Relaxed structures: Ti2CoPt2CuAl2

In Ti2CoPt2CuAl2, every Ti atom was replaced by Mo or Ta. Each began in the structure of Ti2CoPt2CuAl2, and the atoms and the lattice relaxed within its symmetry.

Ti2CoPt2CuAl2 (P-4m2), spin-polarized, not the ground state, relaxed in r2SCAN (VASP):
{"group": "P-4m2", "cell": {"a": 4.304, "c": 6.105}, "sites": [["Al", "2g", 0, 0.5, 0.7506], ["Co", "1a", 0, 0, 0], ["Cu", "1c", 0.5, 0.5, 0.5], ["Pt", "1b", 0.5, 0.5, 0], ["Pt", "1d", 0, 0, 0.5], ["Ti", "2g", 0, 0.5, 0.2488]]}

Mo2CoPt2CuAl2 (P-4m2), unstable to distortion according to a learned potential, relaxed in PBEsol (GPAW):
{"group": "P-4m2", "cell": {"a": 4.566, "c": 5.401}, "sites": [["Al", "2g", 0, 0.5, 0.7385], ["Co", "1a", 0, 0, 0], ["Cu", "1c", 0.5, 0.5, 0.5], ["Mo", "2g", 0, 0.5, 0.2285], ["Pt", "1b", 0.5, 0.5, 0], ["Pt", "1d", 0, 0, 0.5]]}

Ta2CoPt2CuAl2 (P-4m2), spin-polarized, unstable to distortion according to a learned potential, relaxed in PBEsol (GPAW):
{"group": "P-4m2", "cell": {"a": 4.496, "c": 5.795}, "sites": [["Al", "2g", 0, 0.5, 0.7472], ["Co", "1a", 0, 0, 0], ["Cu", "1c", 0.5, 0.5, 0.5], ["Pt", "1b", 0.5, 0.5, 0], ["Pt", "1d", 0, 0, 0.5], ["Ta", "2g", 0, 0.5, 0.2391]]}

Mo2CoPt2CuAl2 (P-4m2), held on the lattice of Ti2CoPt2CuAl2, spin-polarized, relaxed in r2SCAN (VASP):
{"group": "P-4m2", "cell": {"a": 4.305, "c": 6.105}, "sites": [["Al", "2g", 0, 0.5, 0.75], ["Co", "1a", 0, 0, 0], ["Cu", "1c", 0.5, 0.5, 0.5], ["Mo", "2g", 0, 0.5, 0.2506], ["Pt", "1b", 0.5, 0.5, 0], ["Pt", "1d", 0, 0, 0.5]]}

Mo2CoPt2CuAl2 (P-4m2), held on the lattice of Ti2CoPt2CuAl2, spin-polarized, relaxed in PBEsol (GPAW):
{"group": "P-4m2", "cell": {"a": 4.283, "c": 6.076}, "sites": [["Al", "2g", 0, 0.5, 0.7461], ["Co", "1a", 0, 0, 0], ["Cu", "1c", 0.5, 0.5, 0.5], ["Mo", "2g", 0, 0.5, 0.2337], ["Pt", "1b", 0.5, 0.5, 0], ["Pt", "1d", 0, 0, 0.5]]}
